Relaxed structures: Nb3W2Mo2

In Nb3W2Mo2, every W atom was replaced by Ti, Co or Ru. Each began in the structure of Nb3W2Mo2, and the atoms and the lattice relaxed within its symmetry.

Nb3W2Mo2 (R-3m), relaxed in PBEsol:
{"group": "R-3m", "cell": {"a": 4.511, "c": 19.324}, "sites": [["Mo", "6c", 0, 0, 0.286], ["Nb", "3a", 0, 0, 0], ["Nb", "6c", 0, 0, 0.144], ["W", "6c", 0, 0, 0.4273]]}

Nb3W2Mo2 (R-3m), relaxed in HSE06:
{"group": "R-3m", "cell": {"a": 4.511, "c": 19.498}, "sites": [["Mo", "6c", 0, 0, 0.2858], ["Nb", "3a", 0, 0, 0], ["Nb", "6c", 0, 0, 0.1444], ["W", "6c", 0, 0, 0.4266]]}

Nb3W2Mo2 (R-3m), relaxed in HISS:
{"group": "R-3m", "cell": {"a": 4.499, "c": 19.529}, "sites": [["Mo", "6c", 0, 0, 0.2857], ["Nb", "3a", 0, 0, 0], ["Nb", "6c", 0, 0, 0.1448], ["W", "6c", 0, 0, 0.4263]]}

Nb3Ti2Mo2 (R-3m), relaxed in PBEsol:
{"group": "R-3m", "cell": {"a": 4.563, "c": 19.108}, "sites": [["Mo", "6c", 0, 0, 0.285], ["Nb", "3a", 0, 0, 0], ["Nb", "6c", 0, 0, 0.149], ["Ti", "6c", 0, 0, 0.4243]]}

Nb3Ti2Mo2 (R-3m), relaxed in HSE06:
{"group": "R-3m", "cell": {"a": 4.582, "c": 19.331}, "sites": [["Mo", "6c", 0, 0, 0.2844], ["Nb", "3a", 0, 0, 0], ["Nb", "6c", 0, 0, 0.1514], ["Ti", "6c", 0, 0, 0.4236]]}

Nb3Ti2Mo2 (R-3m), relaxed in HISS:
{"group": "R-3m", "cell": {"a": 4.574, "c": 19.406}, "sites": [["Mo", "6c", 0, 0, 0.2844], ["Nb", "3a", 0, 0, 0], ["Nb", "6c", 0, 0, 0.1521], ["Ti", "6c", 0, 0, 0.4234]]}

Nb3Co2Mo2 (R-3m), spin-polarized, relaxed in PBEsol:
{"group": "R-3m", "cell": {"a": 4.384, "c": 18.677}, "sites": [["Co", "6c", 0, 0, 0.4275], ["Mo", "6c", 0, 0, 0.2858], ["Nb", "3a", 0, 0, 0], ["Nb", "6c", 0, 0, 0.1427]]}

Nb3Co2Mo2 (R-3m), spin-polarized, relaxed in HSE06:
{"group": "R-3m", "cell": {"a": 4.513, "c": 18.52}, "sites": [["Co", "6c", 0, 0, 0.4284], ["Mo", "6c", 0, 0, 0.2839], ["Nb", "3a", 0, 0, 0], ["Nb", "6c", 0, 0, 0.1413]]}

Nb3Co2Mo2 (R-3m), spin-polarized, relaxed in HISS:
{"group": "R-3m", "cell": {"a": 4.519, "c": 18.611}, "sites": [["Co", "6c", 0, 0, 0.4277], ["Mo", "6c", 0, 0, 0.2839], ["Nb", "3a", 0, 0, 0], ["Nb", "6c", 0, 0, 0.1416]]}

Nb3Ru2Mo2 (R-3m), relaxed in PBEsol:
{"group": "R-3m", "cell": {"a": 4.418, "c": 19.369}, "sites": [["Mo", "6c", 0, 0, 0.2873], ["Nb", "3a", 0, 0, 0], ["Nb", "6c", 0, 0, 0.1428], ["Ru", "6c", 0, 0, 0.4268]]}

Nb3Ru2Mo2 (R-3m), relaxed in HSE06:
{"group": "R-3m", "cell": {"a": 4.429, "c": 19.374}, "sites": [["Mo", "6c", 0, 0, 0.2863], ["Nb", "3a", 0, 0, 0], ["Nb", "6c", 0, 0, 0.1429], ["Ru", "6c", 0, 0, 0.4249]]}

Nb3Ru2Mo2 (R-3m), relaxed in HISS:
{"group": "R-3m", "cell": {"a": 4.425, "c": 19.304}, "sites": [["Mo", "6c", 0, 0, 0.286], ["Nb", "3a", 0, 0, 0], ["Nb", "6c", 0, 0, 0.1427], ["Ru", "6c", 0, 0, 0.4246]]}

Nb3Ti2Mo2 (R-3m), held on the lattice of Nb3W2Mo2, relaxed in r2SCAN:
{"group": "R-3m", "cell": {"a": 4.539, "c": 19.472}, "sites": [["Mo", "6c", 0, 0, 0.2845], ["Nb", "3a", 0, 0, 0], ["Nb", "6c", 0, 0, 0.1499], ["Ti", "6c", 0, 0, 0.4242]]}

Nb3Ti2Mo2 (R-3m), held on the lattice of Nb3W2Mo2, relaxed in PBEsol:
{"group": "R-3m", "cell": {"a": 4.511, "c": 19.324}, "sites": [["Mo", "6c", 0, 0, 0.2848], ["Nb", "3a", 0, 0, 0], ["Nb", "6c", 0, 0, 0.149], ["Ti", "6c", 0, 0, 0.4243]]}

Nb3Ti2Mo2 (R-3m), held on the lattice of Nb3W2Mo2, relaxed in HSE06:
{"group": "R-3m", "cell": {"a": 4.511, "c": 19.498}, "sites": [["Mo", "6c", 0, 0, 0.2842], ["Nb", "3a", 0, 0, 0], ["Nb", "6c", 0, 0, 0.1515], ["Ti", "6c", 0, 0, 0.4237]]}

Nb3Ti2Mo2 (R-3m), held on the lattice of Nb3W2Mo2, relaxed in HISS:
{"group": "R-3m", "cell": {"a": 4.499, "c": 19.529}, "sites": [["Mo", "6c", 0, 0, 0.2842], ["Nb", "3a", 0, 0, 0], ["Nb", "6c", 0, 0, 0.1522], ["Ti", "6c", 0, 0, 0.4236]]}
